Relaxed structures: VW2NbO8

In VW2NbO8, a fraction x of the W atoms was replaced by Mo. Every composition used one cell of 12 atoms with 2 of these sites, and the atoms and the lattice relaxed.

VW2NbO8 (Pmmm), unstable to distortion according to a learned potential, relaxed in PBEsol (VASP) (doubtful):
{"group": "Pmmm", "cell": {"a": 2.757, "b": 6.831, "c": 6.926}, "sites": [["Nb", "1g", 0, 0.5, 0.5], ["O", "2o", 0.5, 0.2095, 0], ["O", "2p", 0.5, 0.2818, 0.5], ["O", "2q", 0, 0, 0.2856], ["O", "2r", 0, 0.5, 0.2122], ["V", "1a", 0, 0, 0], ["W", "1d", 0.5, 0, 0.5], ["W", "1f", 0.5, 0.5, 0]]}

VMoWNbO8 (Pmmm), unstable to distortion according to a learned potential, relaxed in PBEsol (VASP) (doubtful):
{"group": "Pmmm", "cell": {"a": 2.769, "b": 6.801, "c": 6.893}, "sites": [["Mo", "1d", 0.5, 0, 0.5], ["Nb", "1g", 0, 0.5, 0.5], ["O", "2o", 0.5, 0.2099, 0], ["O", "2p", 0.5, 0.285, 0.5], ["O", "2q", 0, 0, 0.2839], ["O", "2r", 0, 0.5, 0.2111], ["V", "1a", 0, 0, 0], ["W", "1f", 0.5, 0.5, 0]]}
